Ga4Sn3Si (I-42m)

This crystal was modelled from InSn (I-4m2; itself made from Sn by substitution) by replacing 25% of the Sn by Pb in an ordered pattern, then replacing In by Ga, then replacing Pb by Si.

Structure relaxed by PBEsol in a DFT program. Relaxed separately: the machine-learned potential PET-OMAD-S.

Computing times, on virtual CPUs of a shared Intel Xeon (Granite Rapids) server
Method | k-points | One run
PBEsol | 8×8×8 | 2.8 min on 1 CPU
PET-OMAD-S | n/a | under 1 s on 1 CPU
One run is the wall time to compute the 8-atom cell from scratch, at fixed geometry with those k-points, plus any analysis of its bands, orbitals and charges, which differs between methods.

The density of states is a broadened average over interpolated bands, and can be 20% or more from the value at the Fermi level itself. In a related crystal, the density of states at E_F still moved on a denser k-mesh.

The crystal is tetragonal (I-42m). Its primitive cell in JSON:
{"lattice_angstrom": [[0.0, 5.3237, 2.9814], [0.0, -5.3237, 2.9814], [5.3237, 0.0, -2.9814]], "species": ["Ga", "Ga", "Ga", "Ga", "Si", "Sn", "Sn", "Sn"], "fractional": [[0.0469, 0.0469, 0.0405], [0.7031, 0.2436, 0.5], [0.5064, 0.5064, 0.9595], [0.2436, 0.7031, 0.5], [0.375, 0.375, 0.5], [0.125, 0.625, 0.0], [0.875, 0.875, 0.5], [0.625, 0.125, 0.0]]}

Method | Formation energy (eV/atom) | Volume per atom (Å³) | Density of states at E_F (states/eV per atom)
PBEsol | 0.082 | 21.12 | 0.43
PET-OMAD-S | 0.081 | 21.16 | n/a

It has no band gap in PBEsol, and the states at the Fermi level are mainly Sn p and Ga p.

At 0 K, PET-OMAD-S finds it unstable against strain. In PBEsol it is unstable against its elements.